Relaxed structures: Cd6SSe5

Shear strain was applied to Cd6SSe5 between [0001] and [11-20]. The strain is the decrease of the right angle between them, in hundredths of a radian. Only the atoms relaxed in the strained cells.

Cd6SSe5 (P3m1), +1.12% shear strain between [0001] and [11-20], relaxed in PBE (VASP):
12
Lattice="0.0122 2.1778 -3.7721 0.0122 2.1778 3.7721 21.3263 0.1194 0" pbc="T T T"
Cd 3.433 0.02 0
Cd 10.639 0.065 0
Cd 17.842 0.105 0
S 0.882 4.359 0
Se 7.975 4.396 0
Se 15.178 4.436 0
Cd 0.131 2.184 1.257
Se 4.361 2.195 1.258
Cd 7.05 2.222 1.257
Se 11.565 2.239 1.258
Cd 14.253 2.262 1.257
Se 18.765 2.279 1.258

Cd6SSe5 (P3m1), +2.25% shear strain between [0001] and [11-20], relaxed in PBE (VASP):
12
Lattice="0.0245 2.1778 -3.7721 0.0245 2.1778 3.7721 21.3263 0.2399 0" pbc="T T T"
Cd 3.433 0.04 0
Cd 10.639 0.129 0
Cd 17.842 0.21 0
S 0.907 4.363 -0.001
Se 8 4.436 -0.001
Se 15.203 4.518 -0.001
Cd 0.143 2.191 1.257
Se 4.373 2.212 1.258
Cd 7.062 2.265 1.257
Se 11.577 2.3 1.258
Cd 14.265 2.347 1.257
Se 18.777 2.382 1.258

Cd6SSe5 (P3m1), +3.38% shear strain between [0001] and [11-20], relaxed in PBE (VASP):
12
Lattice="0.0368 2.1778 -3.7721 0.0368 2.1778 3.7721 21.3263 0.3604 0" pbc="T T T"
Cd 3.433 0.06 0.001
Cd 10.639 0.193 0.001
Cd 17.842 0.317 0.001
S 0.931 4.366 -0.001
Se 8.024 4.476 -0.002
Se 15.227 4.6 -0.001
Cd 0.155 2.197 1.256
Se 4.386 2.229 1.259
Cd 7.074 2.309 1.256
Se 11.59 2.361 1.259
Cd 14.278 2.432 1.256
Se 18.789 2.485 1.259
